Relaxed structures: CdZnGe2O6

One point defect at a time was put into CdZnGe2O6: Zn vacancy; Ge vacancy (site 2 of 2); Cd interstitial. The perfect cell has 40 atoms. Its lattice was held, and the atoms relaxed.

CdZnGe2O6 (R3), relaxed in PBEsol (VASP):
{"group": "R3", "cell": {"a": 5.071, "c": 14.387}, "sites": [["Cd", "3a", 0, 0, 0.3696], ["Ge", "3a", 0, 0, 0.1584], ["Ge", "3a", 0, 0, 0.8425], ["O", "9b", 0.0138, 0.6092, 0.4256], ["O", "9b", 0.0341, 0.3452, 0.9074], ["Zn", "3a", 0, 0, 0.6305]]}

A neutral Zn vacancy in CdZnGe2O6 (R3), 40-atom cell, spin-polarized, relaxed in PBEsol (VASP):
{"group": "R3", "cell": {"a": 10.142, "c": 14.387}, "sites": [["Cd", "3a", 0, 0, 0.6303], ["Cd", "9b", 0.1778, 0.8219, 0.9699], ["Ge", "3a", 0, 0, 0.1552], ["Ge", "3a", 0, 0, 0.8438], ["Ge", "9b", 0.164, 0.828, 0.1742], ["Ge", "9b", 0.1656, 0.3353, 0.4904], ["O", "9b", 0.0059, 0.2015, 0.5739], ["O", "9b", 0.0123, 0.7028, 0.5791], ["O", "9b", 0.0128, 0.8422, 0.0896], ["O", "9b", 0.018, 0.3456, 0.0903], ["O", "9b", 0.0348, 0.164, 0.2345], ["O", "9b", 0.1469, 0.6721, 0.097], ["O", "9b", 0.1589, 0.1477, 0.7607], ["O", "9b", 0.1728, 0.0234, 0.9067], ["Zn", "9b", 0.0011, 0.5009, 0.3675]]}

A neutral Ge vacancy (site 2 of 2) in CdZnGe2O6 (R3), 40-atom cell, spin-polarized, relaxed in PBEsol (VASP):
{"group": "R3", "cell": {"a": 10.142, "c": 14.387}, "sites": [["Cd", "3a", 0, 0, 0.6623], ["Cd", "9b", 0.0124, 0.5123, 0.6247], ["Ge", "3a", 0, 0, 0.1578], ["Ge", "9b", 0.0007, 0.4912, 0.8382], ["Ge", "9b", 0.0047, 0.513, 0.1544], ["O", "9b", 0.0032, 0.3206, 0.4285], ["O", "9b", 0.0092, 0.1896, 0.5724], ["O", "9b", 0.0188, 0.1583, 0.2392], ["O", "9b", 0.0279, 0.8552, 0.0903], ["O", "9b", 0.0364, 0.675, 0.2351], ["O", "9b", 0.1615, 0.6752, 0.4232], ["O", "9b", 0.1635, 0.6811, 0.0887], ["O", "9b", 0.1774, 0.4485, 0.5893], ["Zn", "3a", 0, 0, 0.3639], ["Zn", "9b", 0.1706, 0.3415, 0.7075]]}

A neutral Cd interstitial in CdZnGe2O6 (R3), 40-atom cell, relaxed in PBEsol (VASP):
{"group": "R3", "cell": {"a": 10.142, "c": 14.387}, "sites": [["Cd", "3a", 0, 0, 0.0167], ["Cd", "3a", 0, 0, 0.6126], ["Cd", "9b", 0.1757, 0.3518, 0.9663], ["Ge", "3a", 0, 0, 0.1837], ["Ge", "3a", 0, 0, 0.8229], ["Ge", "9b", 0.1573, 0.8188, 0.176], ["Ge", "9b", 0.1576, 0.3355, 0.493], ["O", "9b", 0.0022, 0.2073, 0.5798], ["O", "9b", 0.0061, 0.8337, 0.4369], ["O", "9b", 0.0174, 0.8036, 0.0866], ["O", "9b", 0.0187, 0.3368, 0.0964], ["O", "9b", 0.0191, 0.6439, 0.2431], ["O", "9b", 0.0551, 0.1728, 0.2547], ["O", "9b", 0.16, 0.0123, 0.8987], ["O", "9b", 0.1672, 0.1349, 0.7502], ["Zn", "3a", 0, 0, 0.38], ["Zn", "9b", 0.0218, 0.5112, 0.3711]]}
